Crystal record: Nb6AgHg3 (Amm2)

Nb6AgHg3 was derived from Nb3Ag2 (I4/mmm) by replacing 75% of the Ag by Hg in an ordered pattern.

The geometry is from r2SCAN (500 eV cutoff) under symmetry constraints. Values from the hybrid HSE06 and PBEsol follow a separate relaxation.

Computing times, on virtual CPUs of a shared AMD EPYC server
Method | k-points | One run
r2SCAN | 6×6×6 | 2.2 min on 1 CPU
PBEsol | 6×6×6 | 81 s on 1 CPU
HSE06 | 6×6×6 | 2.2 min on 8 CPUs
HISS | 6×6×6 | 93 s on 8 CPUs
One run is the wall time to compute the 10-atom cell from scratch, at fixed geometry with those k-points, plus any analysis of its bands, orbitals and charges, which differs between methods.

HSE06 tends to make a metal's bands too wide and its moments too large, so a GGA is often nearer to measurement. The density of states is a broadened average over interpolated bands, and can be 20% or more from the value at the Fermi level itself.

Formation energy (eV/atom): r2SCAN gives 0.096, HSE06 gives 0.065, PBEsol gives 0.060
Volume per atom (Å³): r2SCAN gives 18.78, HSE06 gives 18.70, PBEsol gives 18.25
Bulk modulus (GPa): r2SCAN gives 133, PBEsol gives 142
Density of states within 0.4 eV of E_F (states/eV per atom): r2SCAN gives 0.57, HSE06 gives 0.42, PBEsol gives 0.61
Shear modulus (GPa): r2SCAN gives 47, PBEsol gives 49

It has no band gap in r2SCAN, and the states at the Fermi level are mainly Nb d. It has none in HSE06 or HISS either.

At 0 K, PBEsol finds no imaginary vibration at the zone centre. In r2SCAN it is unstable against its elements.

{"space_group": "Amm2 (No. 38)", "abc_angstrom": [4.813, 4.813, 16.218], "angles": [90, 90, 90], "sites": [["Nb", "2a", 0, 0, 0.9999], ["Nb", "2b", 0.5, 0, 0.4994], ["Nb", "2a", 0, 0, 0.4104], ["Nb", "2b", 0.5, 0, 0.9111], ["Nb", "2b", 0.5, 0, 0.088], ["Nb", "2a", 0, 0, 0.5891], ["Hg", "2a", 0, 0, 0.1983], ["Hg", "2b", 0.5, 0, 0.6978], ["Ag", "2b", 0.5, 0, 0.3025], ["Hg", "2a", 0, 0, 0.8035]]}